Crystal record: MgZn2SSe2 (I-4m2)

The starting structure is that of ZnSe (F-43m), with 1/3 of the Zn replaced by Mg and 1/3 of the Se replaced by S in one ordered arrangement.

Structure relaxed by PBEsol in the program VASP. Also run on that structure: the hybrid HSE06@PBE (GPAW). Relaxed separately: the machine-learned potential PET-OMAD-S.

Computing times, on virtual CPUs of a shared server
Method | k-points | One run
PBEsol (VASP) | 6×6×6 | not given
mBJ (VASP) | 6×6×6 | not given
HSE06@PBE (GPAW) | 3×3×3 | 3 min on 2 CPUs
PET-OMAD-S | n/a | under 1 s on 1 CPU
One run is the wall time to compute the 6-atom cell from scratch, at fixed geometry with those k-points, plus any analysis of its bands, orbitals and charges, which differs between methods.

The formation energy's elemental references include the S8 molecule. The thermal expansion is from quasi-harmonic theory to first order, for the perfect crystal. Against 85 measured crystals, PBEsol's mean coefficient was typically 8% off in insulators and 12% in metals, mostly too low, and one time in ten a quarter off or more. The phonons were computed in supercells, with k-meshes of their own. The learned potential's expansion is only a rough guide: typically 10% off PBEsol's, and at times a third or more.

The crystal is tetragonal (I-4m2). Its primitive cell in extended XYZ format, in Å:
6
Lattice="0 -3.9742 0 -3.9742 0 0 1.9871 -1.9871 -8.5276" pbc="T T T"
Mg 0 0 0
S -1.987 -3.974 -4.264
Zn -1.987 -1.987 -3
Zn 0 -3.974 -5.528
Se 0 -1.987 -1.585
Se 0 -1.987 -6.943

Property | Method and value
Band gap (eV) | PBEsol gives 1.83, HSE06@PBE gives 2.99
Formation energy (eV/atom) | PBEsol gives −0.873
Volume per atom (Å³) | PBEsol gives 22.45, PET-OMAD-S gives 22.42
Mean linear thermal expansion coefficient at 300 K (10⁻⁶/K) | PBEsol gives 5.98, PET-OMAD-S gives 6.60

In PBEsol the gap is direct; the valence edge is mainly Se p and S p; the conduction edge is mainly Zn s and Se s.

At 0 K, PBEsol finds no imaginary vibration at the zone centre.